Relaxed structures: SrCuSn2

Films of SrCuSn2 with (001) faces were cut to different thicknesses. Each has the bulk's composition, and bare surfaces. The in-plane lattice was held at the bulk's, and all atoms relaxed.

SrCuSn2 (Cmcm), relaxed in PBEsol:
{"group": "Cmcm", "cell": {"a": 4.538, "b": 19.26, "c": 4.521}, "sites": [["Cu", "4c", 0, 0.3245, 0.75], ["Sn", "4c", 0, 0.2505, 0.25], ["Sn", "4c", 0, 0.4566, 0.75], ["Sr", "4c", 0, 0.1085, 0.75]]}

SrCuSn2 (Cmcm), relaxed in r2SCAN:
{"group": "Cmcm", "cell": {"a": 4.61, "b": 19.453, "c": 4.534}, "sites": [["Cu", "4c", 0, 0.3245, 0.75], ["Sn", "4c", 0, 0.2503, 0.25], ["Sn", "4c", 0, 0.4567, 0.75], ["Sr", "4c", 0, 0.1081, 0.75]]}

The (001) surface of SrCuSn2 (Cmcm), 4.5 Å film, relaxed in PBEsol:
8
Lattice="9.8937 0.0001 0 -1.0409 4.4172 0 0 0 15.2604" pbc="T T F"
Sn 8.63 2.033 6.427
Sn 4.27 3.337 6.449
Sr 2.029 0.478 6.511
Cu 6.176 1.455 6.809
Cu 2.677 2.962 8.451
Sr 6.824 3.939 8.749
Sn 4.583 1.08 8.812
Sn 0.223 2.384 8.833

The (001) surface of SrCuSn2 (Cmcm), 4.5 Å film, relaxed in r2SCAN:
8
Lattice="9.9964 -0.0123 0 -1.0572 4.4866 0 0 0 15.2604" pbc="T T F"
Sr 2.037 0.48 6.499
Sn 8.721 2.055 6.453
Sn 4.303 3.382 6.467
Cu 6.251 1.473 6.806
Cu 2.688 3.001 8.454
Sn 4.636 1.092 8.794
Sn 0.218 2.419 8.808
Sr 6.902 3.994 8.761

The (001) surface of SrCuSn2 (Cmcm), 6.8 Å film, relaxed in PBEsol:
12
Lattice="9.8937 0.0001 0 -1.0409 4.4172 0 0 0 17.5208" pbc="T T F"
Sn 8.648 2.038 6.221
Sn 4.27 3.337 6.479
Sr 1.944 0.458 6.558
Cu 6.183 1.457 6.749
Sn 4.562 1.075 8.76
Sn 0.072 2.348 8.76
Cu 2.633 2.952 8.76
Sr 6.889 3.955 8.76
Cu 6.183 1.457 10.772
Sr 1.944 0.458 10.963
Sn 4.27 3.337 11.041
Sn 8.648 2.038 11.3

The (001) surface of SrCuSn2 (Cmcm), 6.8 Å film, relaxed in r2SCAN:
12
Lattice="9.9964 -0.0123 0 -1.0572 4.4866 0 0 0 17.5208" pbc="T T F"
Sn 8.739 2.059 6.224
Sr 1.951 0.46 6.528
Sn 4.31 3.383 6.486
Cu 6.249 1.473 6.755
Sn 4.601 1.084 8.76
Sn 0.072 2.385 8.76
Cu 2.653 2.993 8.76
Sr 6.972 4.011 8.76
Cu 6.249 1.473 10.765
Sr 1.951 0.46 10.993
Sn 4.31 3.383 11.035
Sn 8.739 2.059 11.297

The (001) surface of SrCuSn2 (Cmcm), 9.0 Å film, relaxed in PBEsol:
16
Lattice="9.8937 0.0001 0 -1.0409 4.4172 0 0 0 19.7812" pbc="T T F"
Sn 8.701 2.05 6.212
Sr 2.098 0.494 6.51
Sn 4.281 3.34 6.489
Cu 6.255 1.474 6.722
Sn 4.677 1.102 8.728
Sn 0.196 2.378 8.667
Cu 2.741 2.977 8.776
Sr 6.894 3.956 8.778
Sr 1.959 0.462 11.004
Cu 6.112 1.44 11.005
Sn 8.656 2.04 11.114
Sn 4.175 3.315 11.053
Cu 2.598 2.943 13.059
Sn 4.572 1.077 13.292
Sr 6.754 3.923 13.272
Sn 0.151 2.367 13.569

The (001) surface of SrCuSn2 (Cmcm), 9.0 Å film, relaxed in r2SCAN:
16
Lattice="9.9964 -0.0123 0 -1.0572 4.4866 0 0 0 19.7812" pbc="T T F"
Sn 8.806 2.075 6.21
Sr 2.111 0.497 6.473
Sn 4.308 3.383 6.48
Cu 6.34 1.494 6.705
Sn 4.736 1.116 8.696
Sn 0.204 2.416 8.662
Cu 2.781 3.023 8.786
Sr 6.968 4.01 8.765
Sr 1.971 0.465 11.016
Cu 6.159 1.451 10.996
Sn 8.735 2.058 11.119
Sn 4.203 3.358 11.085
Cu 2.599 2.98 13.076
Sn 4.631 1.091 13.301
Sr 6.828 3.977 13.309
Sn 0.133 2.399 13.571
